Relaxed structures: MnCoAl

In MnCoAl, every Co atom was replaced by Cu, Ge, Mo or Os. Each began in the structure of MnCoAl, and the atoms and the lattice relaxed within its symmetry.

MnCoAl (P4/nmm), spin-polarized, relaxed in HSE12 (doubtful):
{"group": "P4/nmm", "origin": 2, "cell": {"a": 2.944, "c": 10.25}, "sites": [["Al", "2c", 0.25, 0.25, 0.2947], ["Co", "2c", 0.25, 0.25, 0.5669], ["Mn", "2c", 0.25, 0.25, 0.8968]]}

MnCuAl (P4/nmm), relaxed in HSE12:
{"group": "P4/nmm", "origin": 2, "cell": {"a": 2.866, "c": 8.687}, "sites": [["Al", "2c", 0.25, 0.25, 0.2385], ["Cu", "2c", 0.25, 0.25, 0.5879], ["Mn", "2c", 0.25, 0.25, 0.9324]]}

MnGeAl (P4/nmm), unstable to distortion according to a learned potential, relaxed in PBEsol:
{"group": "P4/nmm", "origin": 2, "cell": {"a": 2.771, "c": 11.149}, "sites": [["Al", "2c", 0.25, 0.25, 0.1985], ["Ge", "2c", 0.25, 0.25, 0.6058], ["Mn", "2c", 0.25, 0.25, 0.9433]]}

MnGeAl (P4/nmm), unstable to distortion according to a learned potential, relaxed in r2SCAN:
{"group": "P4/nmm", "origin": 2, "cell": {"a": 2.781, "c": 11.18}, "sites": [["Al", "2c", 0.25, 0.25, 0.1973], ["Ge", "2c", 0.25, 0.25, 0.6099], ["Mn", "2c", 0.25, 0.25, 0.9438]]}

MnGeAl (P4/nmm), unstable to distortion according to a learned potential, relaxed in HSE12:
{"group": "P4/nmm", "origin": 2, "cell": {"a": 2.785, "c": 11.184}, "sites": [["Al", "2c", 0.25, 0.25, 0.1906], ["Ge", "2c", 0.25, 0.25, 0.6138], ["Mn", "2c", 0.25, 0.25, 0.9471]]}

MnMoAl (P4/nmm), relaxed in r2SCAN:
{"group": "P4/nmm", "origin": 2, "cell": {"a": 3.017, "c": 8.892}, "sites": [["Al", "2c", 0.25, 0.25, 0.2333], ["Mn", "2c", 0.25, 0.25, 0.9381], ["Mo", "2c", 0.25, 0.25, 0.5815]]}

MnMoAl (P4/nmm), relaxed in HSE12:
{"group": "P4/nmm", "origin": 2, "cell": {"a": 3.017, "c": 8.816}, "sites": [["Al", "2c", 0.25, 0.25, 0.2343], ["Mn", "2c", 0.25, 0.25, 0.9409], ["Mo", "2c", 0.25, 0.25, 0.5788]]}

MnOsAl (P4/nmm), relaxed in HSE12:
{"group": "P4/nmm", "origin": 2, "cell": {"a": 2.843, "c": 9.231}, "sites": [["Al", "2c", 0.25, 0.25, 0.2235], ["Mn", "2c", 0.25, 0.25, 0.9352], ["Os", "2c", 0.25, 0.25, 0.5909]]}

MnGeAl (P4/nmm), held on the lattice of MnCoAl, relaxed in PBEsol:
{"group": "P4/nmm", "origin": 2, "cell": {"a": 2.764, "c": 8.83}, "sites": [["Al", "2c", 0.25, 0.25, 0.2178], ["Ge", "2c", 0.25, 0.25, 0.6039], ["Mn", "2c", 0.25, 0.25, 0.9312]]}

MnGeAl (P4/nmm), held on the lattice of MnCoAl, relaxed in r2SCAN:
{"group": "P4/nmm", "origin": 2, "cell": {"a": 2.783, "c": 8.865}, "sites": [["Al", "2c", 0.25, 0.25, 0.2175], ["Ge", "2c", 0.25, 0.25, 0.6057], ["Mn", "2c", 0.25, 0.25, 0.9319]]}

MnGeAl (P4/nmm), held on the lattice of MnCoAl, relaxed in HSE12:
{"group": "P4/nmm", "origin": 2, "cell": {"a": 2.833, "c": 9.142}, "sites": [["Al", "2c", 0.25, 0.25, 0.2089], ["Ge", "2c", 0.25, 0.25, 0.6129], ["Mn", "2c", 0.25, 0.25, 0.9366]]}
